Relaxed structures: CuAs3O8

In CuAs3O8, every Cu atom was replaced by Li or Au. Each began in the structure of CuAs3O8, and the atoms and the lattice relaxed within its symmetry.

CuAs3O8 (C2/m), relaxed in PBEsol (VASP):
{"group": "C2/m", "cell": {"a": 8.113, "b": 5.363, "c": 7.034, "beta": 96.79}, "sites": [["As", "2c", 0, 0, 0.5], ["As", "4i", 0.1672, 0.5, 0.7168], ["Cu", "2a", 0, 0, 0], ["O", "4i", 0.226, 0, 0.4835], ["O", "4i", 0.2281, 0, 0.065], ["O", "8j", 0.0323, 0.2409, 0.6966]]}

LiAs3O8 (C2/m), unstable to distortion according to a learned potential, relaxed in PBEsol (VASP):
{"group": "C2/m", "cell": {"a": 7.975, "b": 5.299, "c": 6.823, "beta": 94.57}, "sites": [["As", "2c", 0, 0, 0.5], ["As", "4i", 0.162, 0.5, 0.7233], ["Li", "2a", 0, 0, 0], ["O", "4i", 0.2281, 0, 0.4877], ["O", "4i", 0.2368, 0, 0.0588], ["O", "8j", 0.0233, 0.2409, 0.699]]}

AuAs3O8 (C2/m), unstable to distortion according to a learned potential, relaxed in PBEsol (VASP):
{"group": "C2/m", "cell": {"a": 8.153, "b": 5.269, "c": 8.249, "beta": 99.59}, "sites": [["As", "2c", 0, 0, 0.5], ["As", "4i", 0.1767, 0.5, 0.6899], ["Au", "2a", 0, 0, 0], ["O", "4i", 0.2202, 0, 0.4782], ["O", "4i", 0.2367, 0, 0.1114], ["O", "8j", 0.0411, 0.2416, 0.6647]]}
